Relaxed structures: SrPtGe3

Films of SrPtGe3 with (100) faces were cut to different thicknesses. Each has the bulk's composition, and bare surfaces. Indices refer to the conventional cell of the ordered crystal (I4mm). The in-plane lattice was held at the bulk's, and all atoms relaxed.

The (100) surface of SrPtGe3 (I4mm), 4.5 Å film, relaxed in PBEsol (GPAW):
10
Lattice="4.4816 0 0 0 10.0949 0 0 0 15.2408" pbc="T T F"
Ge 0 7.713 6.1
Sr 2.241 4.995 6.435
Ge 0 2.5 6.519
Ge 2.241 9.135 6.556
Pt 2.241 1.499 6.955
Pt 0 6.547 8.286
Ge 0 4.088 8.684
Ge 2.241 7.547 8.722
Sr 0 10.043 8.806
Ge 2.241 2.666 9.141

The (100) surface of SrPtGe3 (I4mm), 6.7 Å film, relaxed in PBEsol (GPAW):
15
Lattice="4.4816 0 0 0 10.0949 0 0 0 17.4816" pbc="T T F"
Ge 0 2.481 6.441
Ge 0 7.575 6.39
Ge 2.241 9.075 6.47
Sr 2.241 5.084 6.571
Pt 2.241 1.431 6.693
Sr 0 0.02 8.741
Ge 2.241 2.739 8.741
Ge 0 4.098 8.741
Pt 0 6.589 8.741
Ge 2.241 7.743 8.741
Pt 2.241 1.431 10.788
Sr 2.241 5.084 10.91
Ge 0 2.481 11.041
Ge 2.241 9.075 11.011
Ge 0 7.575 11.091

The (100) surface of SrPtGe3 (I4mm), 9.0 Å film, relaxed in PBEsol (GPAW):
20
Lattice="4.4816 0 0 0 10.0949 0 0 0 19.7224" pbc="T T F"
Ge 0 7.594 6.344
Ge 0 2.487 6.472
Ge 2.241 9.082 6.455
Sr 2.241 5.045 6.586
Pt 2.241 1.418 6.731
Ge 0 4.079 8.718
Pt 0 6.563 8.675
Ge 2.241 7.698 8.688
Sr 0 0.028 8.764
Ge 2.241 2.645 8.823
Ge 0 7.693 10.9
Pt 2.241 1.515 11.048
Ge 0 2.65 11.034
Sr 2.241 5.075 10.958
Ge 2.241 9.126 11.005
Pt 0 6.466 12.992
Sr 0 10.092 13.137
Ge 0 4.034 13.268
Ge 2.241 7.535 13.251
Ge 2.241 2.546 13.379
